Relaxed structures: Ti2V2Mn

In Ti2V2Mn, a fraction x of the V atoms was replaced by Ta. Every composition used one cell of 10 atoms with 4 of these sites, and the atoms and the lattice relaxed.

Ti2V2Mn (I4/mmm), relaxed in PBEsol:
{"group": "I4/mmm", "cell": {"a": 3.012, "c": 15.001}, "sites": [["Mn", "2a", 0, 0, 0], ["Ti", "4e", 0, 0, 0.4059], ["V", "4e", 0, 0, 0.2102]]}

Ti2V2Mn (started in I4/mmm), relaxed in HSE06:
{"group": "Fmmm", "cell": {"a": 4.326, "b": 4.327, "c": 15.012}, "sites": [["Mn", "4a", 0, 0, 0], ["Ti", "8i", 0, 0, 0.4067], ["V", "8i", 0, 0, 0.2158]]}

Ti2V2Mn (I4/mmm), relaxed in HSE12s:
{"group": "I4/mmm", "cell": {"a": 3.074, "c": 14.924}, "sites": [["Mn", "2a", 0, 0, 0], ["Ti", "4e", 0, 0, 0.4063], ["V", "4e", 0, 0, 0.2169]]}

Ti4TaV3Mn2 (Amm2), relaxed in HSE06:
{"group": "Amm2", "cell": {"a": 4.352, "b": 4.345, "c": 15.358}, "sites": [["Mn", "2a", 0, 0, 0.0002], ["Mn", "2b", 0.5, 0, 0.501], ["Ta", "2a", 0, 0, 0.7924], ["Ti", "2a", 0, 0, 0.4112], ["Ti", "2a", 0, 0, 0.5927], ["Ti", "2b", 0.5, 0, 0.0936], ["Ti", "2b", 0.5, 0, 0.9111], ["V", "2a", 0, 0, 0.2087], ["V", "2b", 0.5, 0, 0.2799], ["V", "2b", 0.5, 0, 0.7093]]}

Ti4TaV3Mn2 (Amm2), relaxed in HSE12s:
{"group": "Amm2", "cell": {"a": 4.354, "b": 4.347, "c": 15.394}, "sites": [["Mn", "2a", 0, 0, 0.0004], ["Mn", "2b", 0.5, 0, 0.501], ["Ta", "2a", 0, 0, 0.7932], ["Ti", "2a", 0, 0, 0.4117], ["Ti", "2a", 0, 0, 0.5935], ["Ti", "2b", 0.5, 0, 0.0934], ["Ti", "2b", 0.5, 0, 0.9112], ["V", "2a", 0, 0, 0.2086], ["V", "2b", 0.5, 0, 0.278], ["V", "2b", 0.5, 0, 0.709]]}

Ti2TaVMn (Fmm2), spin-polarized, relaxed in PBEsol:
{"group": "Fmm2", "cell": {"a": 4.312, "b": 4.313, "c": 15.595}, "sites": [["Mn", "4a", 0, 0, 0.0011], ["Ta", "4a", 0, 0, 0.7946], ["Ti", "4a", 0, 0, 0.4131], ["Ti", "4a", 0, 0, 0.593], ["V", "4a", 0, 0, 0.1981]]}

Ti2TaVMn (started in Fmm2), spin-polarized, relaxed in r2SCAN (doubtful):
{"group": "I4mm", "cell": {"a": 3.084, "c": 16.009}, "sites": [["Mn", "2a", 0, 0, 0.9968], ["Ta", "2a", 0, 0, 0.2032], ["Ti", "2a", 0, 0, 0.409], ["Ti", "2a", 0, 0, 0.5871], ["V", "2a", 0, 0, 0.804]]}

Ti4Ta3VMn2 (Amm2), relaxed in r2SCAN:
{"group": "Amm2", "cell": {"a": 4.2, "b": 4.208, "c": 17.524}, "sites": [["Mn", "2a", 0, 0, 0.9984], ["Mn", "2b", 0.5, 0, 0.4993], ["Ta", "2a", 0, 0, 0.1948], ["Ta", "2a", 0, 0, 0.8084], ["Ta", "2b", 0.5, 0, 0.6946], ["Ti", "2a", 0, 0, 0.417], ["Ti", "2a", 0, 0, 0.5804], ["Ti", "2b", 0.5, 0, 0.0797], ["Ti", "2b", 0.5, 0, 0.9169], ["V", "2b", 0.5, 0, 0.3106]]}

Ti4Ta3VMn2 (Amm2), relaxed in HSE06 (doubtful: it relaxed to a cell whose proportions differ from the given one's by over 8%):
{"group": "Amm2", "cell": {"a": 4.133, "b": 4.143, "c": 18.142}, "sites": [["Mn", "2a", 0, 0, 0.9986], ["Mn", "2b", 0.5, 0, 0.4994], ["Ta", "2a", 0, 0, 0.1907], ["Ta", "2a", 0, 0, 0.8107], ["Ta", "2b", 0.5, 0, 0.6905], ["Ti", "2a", 0, 0, 0.4203], ["Ti", "2a", 0, 0, 0.5775], ["Ti", "2b", 0.5, 0, 0.0775], ["Ti", "2b", 0.5, 0, 0.9204], ["V", "2b", 0.5, 0, 0.3142]]}

Ti4Ta3VMn2 (Amm2), relaxed in HSE12s (doubtful: it relaxed to a cell whose proportions differ from the given one's by over 8%):
{"group": "Amm2", "cell": {"a": 4.15, "b": 4.161, "c": 18.062}, "sites": [["Mn", "2a", 0, 0, 0.9987], ["Mn", "2b", 0.5, 0, 0.4997], ["Ta", "2a", 0, 0, 0.1915], ["Ta", "2a", 0, 0, 0.8099], ["Ta", "2b", 0.5, 0, 0.691], ["Ti", "2a", 0, 0, 0.4202], ["Ti", "2a", 0, 0, 0.5779], ["Ti", "2b", 0.5, 0, 0.0779], ["Ti", "2b", 0.5, 0, 0.9204], ["V", "2b", 0.5, 0, 0.3127]]}

Ti2Ta2Mn (Fmmm), relaxed in PBEsol:
{"group": "Fmmm", "cell": {"a": 4.128, "b": 4.14, "c": 18.205}, "sites": [["Mn", "4a", 0, 0, 0], ["Ta", "8i", 0, 0, 0.1888], ["Ti", "8i", 0, 0, 0.4213]]}

Ti2Ta2Mn (Fmmm), relaxed in HSE06:
{"group": "Fmmm", "cell": {"a": 4.138, "b": 4.151, "c": 18.6}, "sites": [["Mn", "4a", 0, 0, 0], ["Ta", "8i", 0, 0, 0.1868], ["Ti", "8i", 0, 0, 0.4233]]}

Ti2Ta2Mn (Fmmm), relaxed in HSE12s:
{"group": "Fmmm", "cell": {"a": 4.145, "b": 4.151, "c": 18.643}, "sites": [["Mn", "4a", 0, 0, 0], ["Ta", "8i", 0, 0, 0.1867], ["Ti", "8i", 0, 0, 0.4233]]}
